Relaxed structures: Mg2Hg5Te7

In Mg2Hg5Te7, one Hg atom in 15 (site 1 of 5) was replaced by Al, In or Sb. All runs used one cell of 42 atoms, in which the atoms and the lattice relaxed.

Mg2Hg5Te7 (Cm), relaxed in r2SCAN+D3(BJ)-ATM:
{"group": "Cm", "cell": {"a": 7.982, "b": 4.608, "c": 26.393, "beta": 95.79}, "sites": [["Hg", "2a", 0.1433, 0, 0.43], ["Hg", "2a", 0.2138, 0.5, 0.1415], ["Hg", "2a", 0.3578, 0.5, 0.5738], ["Hg", "2a", 0.4285, 0, 0.2857], ["Hg", "2a", 0.4991, 0.5, 0.9971], ["Mg", "2a", 0.0722, 0.5, 0.7166], ["Mg", "2a", 0.2854, 0, 0.8563], ["Te", "2a", 0.0367, 0.5, 0.6104], ["Te", "2a", 0.1074, 0, 0.3222], ["Te", "2a", 0.178, 0.5, 0.0337], ["Te", "2a", 0.2499, 0, 0.7497], ["Te", "2a", 0.3221, 0.5, 0.4663], ["Te", "2a", 0.3927, 0, 0.178], ["Te", "2a", 0.4629, 0.5, 0.8887]]}

Mg2Hg5Te7 (Cm), relaxed in HSE06:
{"group": "Cm", "cell": {"a": 8.014, "b": 4.626, "c": 26.467, "beta": 95.79}, "sites": [["Hg", "2a", 0.0008, 0, 0.0024], ["Hg", "2a", 0.0714, 0.5, 0.7142], ["Hg", "2a", 0.1422, 0, 0.4265], ["Hg", "2a", 0.286, 0, 0.8582], ["Hg", "2a", 0.3568, 0.5, 0.5702], ["Mg", "2a", 0.2145, 0.5, 0.1435], ["Mg", "2a", 0.428, 0, 0.2837], ["Te", "2a", 0.0368, 0, 0.1106], ["Te", "2a", 0.1073, 0.5, 0.8222], ["Te", "2a", 0.1781, 0, 0.5341], ["Te", "2a", 0.2501, 0.5, 0.2501], ["Te", "2a", 0.322, 0, 0.9662], ["Te", "2a", 0.3927, 0.5, 0.6781], ["Te", "2a", 0.4634, 0, 0.3901]]}

Al substituting for Hg (site 1 of 5) in Mg2Hg5Te7 (Cm), 1 in 15, relaxed in r2SCAN:
42
Lattice="0.0054 -8.0612 0.0006 -6.9732 -4.026 0.0012 -2.3209 -1.34 -26.16" pbc="T T T"
Te -4.652 -7.881 -25.332
Te -6.823 -4.12 -25.332
Te -2.459 -4.108 -25.345
Hg -2.404 -4.076 -22.355
Hg -4.645 -7.966 -22.328
Hg -6.893 -4.072 -22.328
Te -4.639 -10.681 -21.554
Te -7.029 -6.746 -21.555
Te -2.263 -6.745 -21.555
Hg -4.645 -10.735 -18.629
Hg -6.982 -6.719 -18.633
Hg -2.313 -6.722 -18.63
Te -6.969 -9.399 -17.776
Te -4.646 -5.37 -17.818
Te -2.323 -1.342 -17.777
Hg -6.974 -9.398 -14.902
Hg -4.642 -5.368 -14.946
Hg -2.325 -1.347 -14.903
Te -4.644 -8.05 -14.003
Te -6.965 -4.029 -14.003
Te -2.326 -4.031 -13.987
Hg -4.644 -8.051 -11.167
Hg -6.966 -4.028 -11.167
Hg -2.327 -4.031 -11.142
Te -4.645 -10.736 -10.215
Te -6.967 -6.71 -10.216
Te -2.314 -6.722 -10.216
Mg -4.653 -10.736 -7.43
Mg -6.955 -6.704 -7.431
Mg -2.317 -6.73 -7.431
Te -6.984 -9.387 -6.531
Te -4.624 -5.358 -6.533
Te -2.32 -1.361 -6.532
Mg -6.953 -9.402 -3.747
Mg -2.312 -9.388 -3.747
Mg -4.651 -5.373 -3.747
Te -4.637 -8.054 -2.924
Te -6.965 -4.021 -2.924
Te -2.316 -4.025 -2.742
Hg -4.649 -8.081 -0.055
Hg -0.016 -8.053 -0.055
Al -2.324 -4.03 -0.064

Al substituting for Hg (site 1 of 5) in Mg2Hg5Te7 (Cm), 1 in 15, relaxed in PBEsol:
42
Lattice="0.0066 -7.9955 0.0002 -6.9145 -3.9921 0.0004 -2.3036 -1.33 -25.9518" pbc="T T T"
Te -4.613 -7.845 -25.103
Te -6.792 -4.072 -25.103
Te -2.42 -4.063 -25.112
Hg -4.608 -7.923 -22.161
Hg -6.856 -4.029 -22.161
Hg -2.367 -4.033 -22.176
Te -4.602 -10.606 -21.371
Te -6.959 -6.684 -21.37
Te -2.256 -6.685 -21.371
Hg -4.607 -10.651 -18.488
Hg -6.923 -6.663 -18.489
Hg -2.297 -6.667 -18.488
Te -4.608 -5.327 -17.672
Te -6.912 -9.323 -17.641
Te -2.306 -1.332 -17.642
Hg -6.917 -9.323 -14.802
Hg -4.607 -5.326 -14.832
Hg -2.309 -1.336 -14.802
Te -4.606 -7.987 -13.902
Te -6.911 -3.995 -13.902
Te -2.307 -3.999 -13.888
Hg -4.606 -7.988 -11.094
Hg -6.912 -3.995 -11.094
Hg -2.307 -3.999 -11.073
Te -4.606 -10.65 -10.161
Te -6.909 -6.655 -10.162
Te -2.296 -6.667 -10.161
Mg -4.614 -10.646 -7.387
Mg -2.296 -6.676 -7.387
Mg -6.894 -6.647 -7.388
Te -6.924 -9.308 -6.481
Te -4.582 -5.312 -6.483
Te -2.299 -1.35 -6.481
Mg -6.896 -9.32 -3.71
Mg -2.289 -9.316 -3.71
Mg -4.604 -5.325 -3.711
Te -4.594 -7.986 -2.876
Te -6.904 -3.985 -2.876
Te -2.294 -3.991 -2.695
Hg -4.61 -8.009 -0.043
Hg -0.011 -7.991 -0.043
Al -2.305 -3.997 -0.026

Al substituting for Hg (site 1 of 5) in Mg2Hg5Te7 (Cm), 1 in 15, relaxed in HSE06:
42
Lattice="-0.0001 -8.0309 0.0002 -6.9551 -4.0155 0.0003 -2.3173 -1.3379 -26.2692" pbc="T T T"
Te -4.635 -7.865 -25.441
Te -6.81 -4.098 -25.441
Te -2.461 -4.098 -25.44
Hg -4.638 -7.961 -22.495
Hg -6.895 -4.051 -22.495
Hg -2.38 -4.051 -22.494
Te -4.638 -10.659 -21.632
Te -6.998 -6.717 -21.632
Te -2.277 -6.717 -21.632
Hg -4.638 -10.698 -18.743
Hg -6.964 -6.698 -18.743
Hg -2.311 -6.699 -18.743
Te -4.637 -5.354 -17.853
Te -6.957 -9.37 -17.821
Te -2.319 -1.34 -17.821
Hg -6.959 -9.368 -14.963
Hg -4.634 -5.352 -14.996
Hg -2.319 -1.343 -14.963
Te -4.637 -8.026 -14.039
Te -6.951 -4.018 -14.039
Te -2.323 -4.018 -14.026
Hg -4.636 -8.027 -11.207
Hg -6.951 -4.017 -11.207
Hg -2.321 -4.017 -11.187
Te -4.64 -10.702 -10.246
Te -6.952 -6.691 -10.246
Te -2.315 -6.698 -10.246
Mg -4.648 -10.698 -7.457
Mg -6.939 -6.683 -7.457
Mg -2.316 -6.707 -7.457
Te -6.973 -9.356 -6.554
Te -4.614 -5.341 -6.555
Te -2.316 -1.361 -6.554
Mg -6.949 -9.371 -3.767
Mg -2.317 -9.363 -3.767
Mg -4.639 -5.356 -3.768
Te -4.635 -8.03 -2.946
Te -6.953 -4.015 -2.946
Te -2.317 -4.015 -2.725
Hg -4.636 -8.031 -0.08
Hg -6.955 -4.015 -0.08
Al -2.318 -4.015 -0.041

In substituting for Hg (site 1 of 5) in Mg2Hg5Te7 (Cm), 1 in 15, relaxed in r2SCAN:
42
Lattice="-0.0006 -8.0934 0.0001 -7.0099 -4.0472 0.0001 -2.3361 -1.3487 -26.1802" pbc="T T T"
Te -4.673 -8.079 -25.3
Te -6.997 -4.054 -25.3
Te -2.35 -4.054 -25.3
Hg -4.674 -8.058 -22.288
Hg -6.979 -4.065 -22.288
Hg -2.367 -4.064 -22.287
Te -4.674 -10.767 -21.535
Te -7.031 -6.757 -21.535
Te -2.316 -6.757 -21.535
Hg -4.675 -10.787 -18.59
Hg -7.013 -6.747 -18.59
Hg -2.334 -6.748 -18.59
Te -7.012 -9.443 -17.777
Te -4.674 -5.396 -17.792
Te -2.337 -1.35 -17.777
Hg -7.012 -9.442 -14.882
Hg -4.672 -5.395 -14.899
Hg -2.337 -1.351 -14.882
Te -4.674 -8.092 -14.025
Te -7.008 -4.049 -14.025
Te -2.339 -4.048 -14.016
Hg -4.672 -8.091 -11.179
Hg -7.006 -4.047 -11.179
Hg -2.337 -4.047 -11.166
Te -4.675 -10.788 -10.26
Te -7.008 -6.744 -10.26
Te -2.335 -6.748 -10.26
Mg -4.68 -10.787 -7.478
Mg -2.336 -6.752 -7.478
Mg -7.002 -6.741 -7.478
Te -7.019 -9.437 -6.587
Te -4.663 -5.39 -6.588
Te -2.336 -1.359 -6.588
Mg -6.989 -9.454 -3.805
Mg -2.336 -9.418 -3.805
Mg -4.693 -5.407 -3.806
Te -4.673 -8.093 -2.952
Te -7.009 -4.047 -2.952
Te -2.336 -4.047 -2.897
Hg -4.673 -8.093 -0.092
Hg -7.009 -4.047 -0.092
In -2.337 -4.047 -0.036

In substituting for Hg (site 1 of 5) in Mg2Hg5Te7 (Cm), 1 in 15, relaxed in PBEsol:
42
Lattice="0.0036 -8.0214 0.0003 -6.9414 -4.0076 0.0006 -2.3119 -1.3348 -26.0057" pbc="T T T"
Te -6.944 -12.019 -25.099
Te -4.62 -8.029 -25.1
Te -2.302 -4.003 -25.095
Hg -4.627 -8 -22.165
Hg -6.925 -4.019 -22.165
Hg -2.332 -4.021 -22.156
Te -4.625 -10.679 -21.378
Te -6.952 -6.688 -21.377
Te -2.3 -6.692 -21.378
Hg -4.628 -10.692 -18.49
Hg -6.945 -6.684 -18.489
Hg -2.312 -6.687 -18.491
Te -6.941 -9.356 -17.664
Te -4.627 -5.346 -17.674
Te -2.315 -1.337 -17.664
Hg -6.943 -9.355 -14.818
Hg -4.628 -5.346 -14.828
Hg -2.316 -1.339 -14.818
Te -4.626 -8.019 -13.932
Te -6.941 -4.009 -13.932
Te -2.315 -4.011 -13.926
Hg -4.626 -8.019 -11.119
Hg -6.941 -4.008 -11.119
Hg -2.313 -4.01 -11.11
Te -4.625 -10.691 -10.206
Te -6.938 -6.68 -10.205
Te -2.31 -6.685 -10.206
Mg -4.628 -10.688 -7.431
Mg -6.931 -6.676 -7.431
Mg -2.309 -6.69 -7.431
Te -6.944 -9.348 -6.537
Te -4.614 -5.338 -6.537
Te -2.31 -1.344 -6.537
Mg -6.916 -9.362 -3.764
Mg -2.304 -9.334 -3.765
Mg -4.637 -5.352 -3.765
Te -4.619 -8.015 -2.898
Te -6.934 -4.004 -2.898
Te -2.305 -4.005 -2.855
Hg -4.627 -8.016 -0.072
Hg -6.94 -4.011 -0.072
In -2.313 -4.01 -0.001

In substituting for Hg (site 1 of 5) in Mg2Hg5Te7 (Cm), 1 in 15, relaxed in HSE06:
42
Lattice="-0.0003 -8.0592 0.0002 -6.9799 -4.0298 0.0004 -2.3254 -1.3426 -26.349" pbc="T T T"
Te -4.652 -8.052 -25.454
Te -6.973 -4.032 -25.454
Te -2.33 -4.032 -25.454
Hg -4.652 -8.035 -22.507
Hg -6.958 -4.041 -22.507
Hg -2.346 -4.041 -22.506
Te -4.653 -10.729 -21.656
Te -6.993 -6.723 -21.657
Te -2.312 -6.724 -21.657
Hg -4.652 -10.743 -18.764
Hg -6.98 -6.717 -18.764
Hg -2.324 -6.717 -18.764
Te -6.979 -9.402 -17.861
Te -4.652 -5.372 -17.868
Te -2.326 -1.343 -17.861
Hg -6.98 -9.401 -15.003
Hg -4.651 -5.372 -15.009
Hg -2.326 -1.344 -15.003
Te -4.653 -8.058 -14.078
Te -6.978 -4.03 -14.078
Te -2.327 -4.03 -14.073
Hg -4.653 -8.058 -11.245
Hg -6.979 -4.03 -11.245
Hg -2.327 -4.03 -11.237
Te -4.655 -10.744 -10.299
Te -6.978 -6.715 -10.299
Te -2.326 -6.718 -10.3
Mg -4.66 -10.742 -7.512
Mg -6.974 -6.713 -7.512
Mg -2.327 -6.723 -7.512
Te -6.989 -9.398 -6.618
Te -4.645 -5.368 -6.618
Te -2.327 -1.353 -6.618
Mg -6.961 -9.414 -3.831
Mg -2.327 -9.38 -3.831
Mg -4.673 -5.384 -3.831
Te -4.654 -8.059 -2.961
Te -6.98 -4.03 -2.961
Te -2.327 -4.03 -2.909
Hg -4.654 -8.06 -0.101
Hg -6.98 -4.03 -0.101
In -2.326 -4.029 -0.036

Sb substituting for Hg (site 1 of 5) in Mg2Hg5Te7 (Cm), 1 in 15, relaxed in r2SCAN:
42
Lattice="0.003 -8.0321 0.034 -6.9515 -4.0134 0.0679 -2.1233 -1.2259 -26.5659" pbc="T T T"
Te -2.374 -4.048 -25.856
Te -6.944 -11.904 -25.368
Te -4.507 -8.098 -25.402
Hg -2.297 -4.004 -23.032
Hg -6.877 -11.996 -22.414
Hg -4.554 -7.994 -22.448
Te -6.965 -6.699 -21.768
Te -2.243 -6.569 -21.723
Te -4.492 -2.675 -21.723
Hg -6.925 -6.676 -18.91
Hg -2.251 -6.602 -18.843
Hg -4.524 -2.665 -18.843
Te -6.844 -9.326 -17.9
Te -2.225 -9.3 -17.933
Te -4.598 -5.332 -17.925
Hg -2.209 -9.301 -15.076
Hg -4.554 -5.307 -15.062
Hg -6.837 -9.311 -15.042
Te -2.212 -3.955 -14.188
Te -6.843 -11.978 -14.073
Te -4.521 -7.973 -14.107
Hg -2.188 -3.941 -11.357
Hg -4.506 -7.958 -11.259
Hg -6.826 -3.94 -11.259
Te -2.181 -6.601 -10.352
Te -4.488 -2.605 -10.352
Te -6.825 -6.618 -10.314
Mg -2.162 -6.582 -7.552
Mg -4.462 -2.598 -7.552
Mg -6.807 -6.608 -7.509
Te -2.153 -9.248 -6.665
Te -6.764 -9.29 -6.631
Te -4.489 -5.27 -6.647
Mg -2.102 -9.207 -3.862
Mg -6.702 -9.266 -3.828
Mg -4.431 -5.236 -3.838
Te -2.066 -3.871 -3.187
Te -6.738 -11.922 -2.856
Te -4.42 -7.91 -2.89
Sb -2.863 -4.331 -0.171
Hg -0.027 -0.067 -0.095
Hg -4.704 -8.021 -0.027

Sb substituting for Hg (site 1 of 5) in Mg2Hg5Te7 (Cm), 1 in 15, relaxed in PBEsol:
42
Lattice="0.0184 -7.9873 0.0288 -6.8896 -3.9777 0.0575 -2.1322 -1.231 -26.2867" pbc="T T T"
Te -2.349 -4.022 -25.537
Te -6.895 -11.811 -25.107
Te -4.459 -8.074 -25.136
Hg -2.312 -4.001 -22.705
Hg -6.831 -11.939 -22.194
Hg -4.538 -7.954 -22.223
Te -6.922 -6.662 -21.562
Te -2.239 -6.563 -21.506
Te -4.494 -2.656 -21.506
Hg -6.874 -6.635 -18.726
Hg -2.247 -6.586 -18.657
Hg -4.518 -2.652 -18.657
Te -2.213 -9.262 -17.765
Te -4.569 -5.304 -17.754
Te -6.8 -9.272 -17.736
Hg -6.79 -9.258 -14.909
Hg -2.196 -9.26 -14.938
Hg -4.525 -5.279 -14.921
Te -2.203 -3.938 -14.056
Te -6.785 -11.909 -13.959
Te -4.489 -7.93 -13.988
Hg -4.471 -7.912 -11.169
Hg -6.779 -3.915 -11.169
Hg -2.178 -3.923 -11.248
Te -2.163 -6.57 -10.281
Te -4.462 -2.587 -10.281
Te -6.77 -6.574 -10.245
Mg -6.753 -6.565 -7.454
Mg -2.146 -6.55 -7.494
Mg -4.436 -2.582 -7.494
Te -6.706 -9.229 -6.571
Te -2.129 -9.201 -6.6
Te -4.45 -5.235 -6.582
Mg -6.628 -9.212 -3.787
Mg -2.075 -9.143 -3.815
Mg -4.397 -5.205 -3.791
Te -2.043 -3.846 -3.119
Te -4.374 -7.855 -2.838
Te -6.681 -3.86 -2.838
Sb -2.754 -4.256 -0.14
Hg -0.02 -0.058 -0.068
Hg -4.641 -7.966 -0.011

Sb substituting for Hg (site 1 of 5) in Mg2Hg5Te7 (Cm), 1 in 15, relaxed in r2SCAN+D3(BJ)-ATM:
42
Lattice="0.0023 -7.9886 0.038 -6.915 -3.9924 0.0761 -2.0877 -1.2053 -26.4114" pbc="T T T"
Te -2.385 -4.04 -25.756
Te -6.899 -11.837 -25.199
Te -4.477 -8.048 -25.237
Hg -2.291 -3.986 -22.957
Hg -6.834 -11.927 -22.254
Hg -4.523 -7.946 -22.292
Te -6.941 -6.671 -21.655
Te -2.225 -6.515 -21.598
Te -4.448 -2.665 -21.598
Hg -6.895 -6.644 -18.814
Hg -2.233 -6.551 -18.732
Hg -4.483 -2.653 -18.732
Te -6.794 -9.273 -17.79
Te -2.204 -9.239 -17.828
Te -4.578 -5.307 -17.821
Hg -2.181 -9.24 -14.985
Hg -4.522 -5.274 -14.973
Hg -6.784 -9.252 -14.947
Te -2.187 -3.926 -14.113
Te -6.793 -11.903 -13.974
Te -4.481 -7.923 -14.012
Hg -2.156 -3.908 -11.298
Hg -4.463 -7.904 -11.177
Hg -6.77 -3.908 -11.177
Te -2.15 -6.55 -10.281
Te -4.441 -2.582 -10.281
Te -6.772 -6.573 -10.238
Mg -2.13 -6.529 -7.494
Mg -4.413 -2.575 -7.494
Mg -6.75 -6.56 -7.447
Te -6.704 -9.228 -6.577
Te -2.119 -9.183 -6.615
Te -4.444 -5.229 -6.589
Mg -6.631 -9.2 -3.788
Mg -2.06 -9.134 -3.826
Mg -4.377 -5.19 -3.791
Te -2.017 -3.828 -3.158
Te -4.365 -7.851 -2.853
Te -6.673 -11.838 -2.815
Sb -2.916 -4.347 -0.204
Hg -0.049 -0.075 -0.082
Hg -4.698 -7.992 -0.006

Sb substituting for Hg (site 1 of 5) in Mg2Hg5Te7 (Cm), 1 in 15, relaxed in HSE06:
42
Lattice="-0.0107 -8.0204 0.0316 -6.962 -4.0195 0.0631 -2.1403 -1.2357 -26.5691" pbc="T T T"
Te -2.371 -4.04 -25.762
Te -6.964 -11.962 -25.406
Te -4.577 -8.058 -25.438
Hg -2.26 -3.976 -22.92
Hg -4.574 -7.981 -22.507
Hg -6.885 -3.978 -22.507
Te -6.943 -6.68 -21.723
Te -2.254 -6.59 -21.739
Te -4.521 -2.664 -21.739
Hg -6.915 -6.664 -18.856
Hg -2.255 -6.617 -18.868
Hg -4.544 -2.651 -18.868
Te -6.876 -9.328 -17.902
Te -2.251 -9.299 -17.933
Te -4.584 -5.318 -17.931
Hg -2.232 -9.294 -15.076
Hg -4.555 -5.301 -15.074
Hg -6.862 -9.314 -15.044
Te -2.222 -3.954 -14.183
Te -4.546 -7.968 -14.12
Te -6.86 -3.96 -14.12
Hg -4.527 -7.956 -11.272
Hg -6.84 -3.95 -11.272
Hg -2.2 -3.941 -11.348
Te -2.203 -6.604 -10.366
Te -4.507 -2.613 -10.366
Te -6.847 -6.625 -10.327
Mg -2.188 -6.58 -7.561
Mg -4.479 -2.612 -7.561
Mg -6.836 -6.618 -7.519
Te -2.188 -9.243 -6.679
Te -4.521 -5.282 -6.655
Te -6.796 -9.3 -6.647
Mg -2.144 -9.207 -3.876
Mg -6.742 -9.281 -3.844
Mg -4.472 -5.253 -3.843
Te -2.102 -3.885 -3.24
Te -4.467 -7.924 -2.878
Te -6.793 -11.934 -2.847
Sb -2.805 -4.291 -0.188
Hg -0.066 -0.091 -0.085
Hg -4.761 -8.038 -0.022
